Ru2FeNiAl4 (P4mm)

This crystal was derived from Ir2CoNiAl4 (P4mm; itself made from NiAl by substitution) by replacing Ir by Ru, then replacing Co by Pt, then replacing Pt by Fe.

We optimised the atoms and lattice with plane-wave r2SCAN in our DFT code, keeping the symmetry. For comparison we relaxed it with the hybrid HSE06 (our DFT code) and PBEsol (our DFT code).

Computing times, on virtual CPUs of a shared AMD EPYC server
Method | k-points | One run
r2SCAN (our DFT code) | 13×13×4 | 83 s on 2 CPUs
r2SCAN (VASP) | 13×13×4 | not given
PBEsol (our DFT code) | 13×13×4 | 74 s on 1 CPU
LAK (VASP) | 13×13×4 | not given
mTASK (VASP) | 13×13×4 | not given
HSE06 (our DFT code) | 11×11×3 | 74 s on 8 CPUs
HSEsol (our DFT code) | 11×11×3 | 72 s on 8 CPUs
One run is the wall time to compute the 8-atom cell from scratch, at fixed geometry with those k-points, plus any analysis of its bands, orbitals and charges, which differs between methods.

r2SCAN tends to overstate a metal's moments. HSE06 tends to make a metal's bands too wide and its moments too large, so a GGA is often nearer to measurement. The density of states is a broadened average over interpolated bands, and can be 20% or more from the value at the Fermi level itself. Bulk Ru2FeNiAl4 was computed with parallel spins. At its relaxed geometry under PBEsol, one antiparallel start ends within 15 meV per magnetic atom, so the true order is left open. That test may not hold for r2SCAN, which finds much larger moments. A review of the runs doubts the density of states from HSE06 (our DFT code) and HSEsol (our DFT code), as the k-mesh, or the interpolation on it, may be too coarse.

Property | r2SCAN | HSE06 | PBEsol
Formation energy (eV/atom) | −0.581 | −0.672 | −0.580
Spin moment per atom (μB) | 0.27 | 0.32 | 0.07
Volume per atom (Å³) | 12.78 | 12.90 | 12.44
Bulk modulus (GPa) | n/a | n/a | 197
Density of states at E_F (states/eV per atom) | 0.50 | 0.21 | 0.71
Shear modulus (GPa) | n/a | n/a | 109

It has no band gap in r2SCAN, and the states at the Fermi level are mainly Ru d and Fe d. It has none in HSE06 or HSEsol either.

At 0 K, PBEsol finds no imaginary vibration at the zone centre.

The crystal is tetragonal (P4mm). Its primitive cell in POSCAR format:
Ru2FeNiAl4
1.0
3.0048 0 0
0 3.0048 0
0 0 11.3208
Al Fe Ni Ru
4 1 1 2
Direct
0.5 0.5 0.8718
0.5 0.5 0.6243
0.5 0.5 0.3779
0.5 0.5 0.1252
0 0 0.7453
0 0 0.5079
0 0 0.9901
0 0 0.2574